Relaxed structures: Y2Sc3GaN6

In Y2Sc3GaN6, one Y atom in 8 (site 2 of 2) was replaced by Sr or Ba. All runs used one cell of 48 atoms, in which the atoms and the lattice relaxed.

Sr substituting for Y (site 2 of 2) in Y2Sc3GaN6 (P3m1), 1 in 8, relaxed in PBEsol (VASP):
{"group": "P3m1", "cell": {"a": 6.505, "c": 15.73}, "sites": [["Ga", "1a", 0, 0, 0.3393], ["Ga", "3d", 0.5001, 0.0001, 0.3393], ["N", "1a", 0, 0, 0.0862], ["N", "1a", 0, 0, 0.5742], ["N", "1b", "1/3", "2/3", 0.4147], ["N", "1b", "1/3", "2/3", 0.9218], ["N", "1c", "2/3", "1/3", 0.2668], ["N", "1c", "2/3", "1/3", 0.7382], ["N", "3d", 0.0028, 0.5014, 0.0883], ["N", "3d", 0.1664, 0.3328, 0.2675], ["N", "3d", 0.1727, 0.3455, 0.7327], ["N", "3d", 0.3328, 0.1664, 0.414], ["N", "3d", 0.3452, 0.1726, 0.9272], ["N", "3d", 0.5015, 0.0031, 0.5723], ["Sc", "1b", "1/3", "2/3", 0.6555], ["Sc", "1c", "2/3", "1/3", 0.0039], ["Sc", "1c", "2/3", "1/3", 0.4928], ["Sc", "3d", 0.1664, 0.3328, 0.004], ["Sc", "3d", 0.1669, 0.3337, 0.4924], ["Sc", "3d", 0.3328, 0.1664, 0.6554], ["Sr", "1a", 0, 0, 0.8297], ["Y", "1b", "1/3", "2/3", 0.1772], ["Y", "3d", 0.3335, 0.1667, 0.1771], ["Y", "3d", 0.5, 0, 0.8298]]}

Ba substituting for Y (site 2 of 2) in Y2Sc3GaN6 (P3m1), 1 in 8, relaxed in PBEsol (VASP):
{"group": "P3m1", "cell": {"a": 6.521, "c": 15.819}, "sites": [["Ba", "1a", 0, 0, 0.8295], ["Ga", "1a", 0, 0, 0.3392], ["Ga", "3d", 0.5002, 0.0003, 0.3392], ["N", "1a", 0, 0, 0.0875], ["N", "1a", 0, 0, 0.5734], ["N", "1b", "1/3", "2/3", 0.4146], ["N", "1b", "1/3", "2/3", 0.9215], ["N", "1c", "2/3", "1/3", 0.267], ["N", "1c", "2/3", "1/3", 0.739], ["N", "3d", 0.0043, 0.5022, 0.0899], ["N", "3d", 0.1663, 0.3326, 0.2679], ["N", "3d", 0.1761, 0.3522, 0.7295], ["N", "3d", 0.3326, 0.1663, 0.4135], ["N", "3d", 0.3509, 0.1755, 0.9308], ["N", "3d", 0.5024, 0.0049, 0.571], ["Sc", "1b", "1/3", "2/3", 0.653], ["Sc", "1c", "2/3", "1/3", 0.0064], ["Sc", "1c", "2/3", "1/3", 0.4914], ["Sc", "3d", 0.1667, 0.3335, 0.4911], ["Sc", "3d", 0.1672, 0.3344, 0.0063], ["Sc", "3d", 0.3344, 0.1672, 0.6528], ["Y", "1b", "1/3", "2/3", 0.1788], ["Y", "3d", 0.0001, 0.5, 0.8296], ["Y", "3d", 0.3333, "1/6", 0.1781]]}
